Relaxed structures: Zr3Ta2C5

Films of Zr3Ta2C5 with (100) faces were cut to different thicknesses. Each has the bulk's composition, and bare surfaces. Indices refer to the conventional cell of the ordered crystal (C2/m). On the cubic axes of the simpler crystal in which Zr and Ta aren't told apart, (100) is of the type {322}. The in-plane lattice was held at the bulk's, and all atoms relaxed.

The (100) surface of Zr3Ta2C5 (R-3m), 5.6 Å film, relaxed in PBE:
20
Lattice="3.2544 0 0 0 13.4661 0 0 0 18.0379" pbc="T T F"
C 1.627 5.216 6.638
Zr 0 11.724 6.695
C 0 2.493 7.162
Zr 0 6.275 7.531
Ta 1.627 9.098 7.531
C 1.627 12.856 7.526
Ta 1.627 3.588 7.86
C 0 10.21 8.299
Zr 0 0.809 8.492
C 1.627 7.569 8.805
C 0 4.709 9.233
Zr 1.627 11.469 9.546
C 1.627 2.068 9.739
Ta 0 8.69 10.178
Ta 0 3.18 10.507
Zr 1.627 6.003 10.507
C 0 12.888 10.512
C 1.627 9.785 10.876
Zr 1.627 0.554 11.342
C 0 7.061 11.4

The (100) surface of Zr3Ta2C5 (R-3m), 8.4 Å film, relaxed in PBE:
30
Lattice="3.2544 0 0 0 13.4661 0 0 0 20.8274" pbc="T T F"
Zr 0 11.76 6.629
C 1.627 5.113 6.702
C 0 2.515 7.242
Ta 1.627 9.064 7.384
C 1.627 12.874 7.491
Zr 0 6.198 7.562
Ta 1.627 3.563 8.07
C 0 10.163 8.203
Zr 0 0.847 8.584
C 1.627 7.617 8.784
C 0 4.734 9.298
Zr 1.627 11.465 9.391
C 1.627 2.04 9.783
Ta 0 8.697 10.007
Zr 1.627 5.941 10.414
C 0 12.674 10.414
Ta 0 3.185 10.82
C 1.627 9.842 11.044
Zr 1.627 0.417 11.437
C 0 7.148 11.529
C 1.627 4.265 12.043
Zr 0 11.035 12.243
C 0 1.719 12.624
Ta 1.627 8.319 12.757
Zr 0 5.684 13.265
C 1.627 12.474 13.336
Ta 1.627 2.818 13.444
C 0 9.367 13.585
C 1.627 6.769 14.126
Zr 0 0.122 14.198

The (100) surface of Zr3Ta2C5 (R-3m), 11.2 Å film, relaxed in PBE:
40
Lattice="3.2544 0 0 0 13.4661 0 0 0 23.6168" pbc="T T F"
Zr 0 11.774 6.619
C 1.627 5.08 6.721
C 0 2.513 7.253
Ta 1.627 9.055 7.337
C 1.627 12.889 7.493
Zr 0 6.176 7.562
Ta 1.627 3.545 8.099
C 0 10.15 8.177
Zr 0 0.849 8.613
C 1.627 7.614 8.762
C 0 4.729 9.312
Zr 1.627 11.459 9.353
C 1.627 2.04 9.842
Ta 0 8.675 9.952
Zr 1.627 5.915 10.421
C 0 12.665 10.396
Ta 0 3.177 10.901
C 1.627 9.806 11.007
Zr 1.627 0.432 11.484
C 0 7.187 11.556
C 1.627 4.299 12.061
Zr 0 11.054 12.133
C 0 1.68 12.61
Ta 1.627 8.309 12.716
Zr 0 5.571 13.196
C 1.627 12.287 13.22
Ta 1.627 2.811 13.665
C 0 9.446 13.775
Zr 0 0.026 14.264
C 1.627 6.757 14.305
C 0 3.871 14.854
Zr 1.627 10.637 15.004
C 1.627 1.335 15.44
Ta 0 7.941 15.518
Zr 1.627 5.31 16.055
C 0 12.063 16.124
Ta 0 2.431 16.28
C 1.627 8.973 16.364
C 0 6.406 16.895
Zr 1.627 13.178 16.998
